Relaxed structures: Zr2Ti3N5

The amount of P in Zr2Ti3N5 was varied, by putting it in place of one N atom (site 3 of 3) in cells of 30 and 10 atoms. In each cell the atoms and the lattice relaxed.

P substituting for N (site 3 of 3) in Zr2Ti3N5 (R-3m), 6.67% P, relaxed in PBEsol (VASP):
30
Lattice="-4.6822 -2.7041 0.0011 0.0007 5.4069 0.0011 1.565 -0.9035 -12.6942" pbc="T T T"
N -1.556 -0.905 -12.663
N -3.118 1.8 -12.669
N 0.006 1.8 -12.663
Ti -3.11 0.011 -11.499
Ti 0.006 -0.003 -11.499
Ti -1.565 2.688 -11.499
N -3.118 -1.81 -10.318
N -1.562 0.902 -10.312
N 0.009 3.605 -10.318
Zr -1.558 -0.904 -8.996
Zr 0.004 1.801 -8.996
Zr -3.118 1.8 -8.917
N -3.119 0.012 -7.636
N 0.015 -0.009 -7.637
N -1.569 2.695 -7.636
Ti -3.116 -1.589 -6.42
Ti -1.374 0.793 -6.425
Ti -0.182 3.493 -6.42
P -3.12 1.801 -5.23
N -1.559 -0.902 -5.144
N 0.001 1.801 -5.144
Zr -3.12 -0.096 -3.666
Zr -0.083 0.048 -3.67
Zr -1.477 2.75 -3.666
N -3.121 -1.838 -2.316
N -1.589 0.917 -2.316
N 0.031 3.621 -2.316
Ti -3.119 1.801 -1.176
Ti -1.56 -0.901 -1.126
Ti 0.001 1.802 -1.126

P substituting for N (site 3 of 3) in Zr2Ti3N5 (R-3m), 20% P, relaxed in PBEsol (VASP):
10
Lattice="-3.1321 0 0 1.566 -2.7125 0 1.566 0.9042 13.393" pbc="T T T"
N 0 0 0.108
Ti 0 -1.808 1.269
N -1.566 -0.904 2.44
Zr 0 0 3.809
N 0 -1.808 5.16
Ti -1.566 -0.904 6.237
P 0 0 7.93
Zr 0 -1.808 9.858
N 1.566 -0.904 11.163
Ti 0 0 12.295
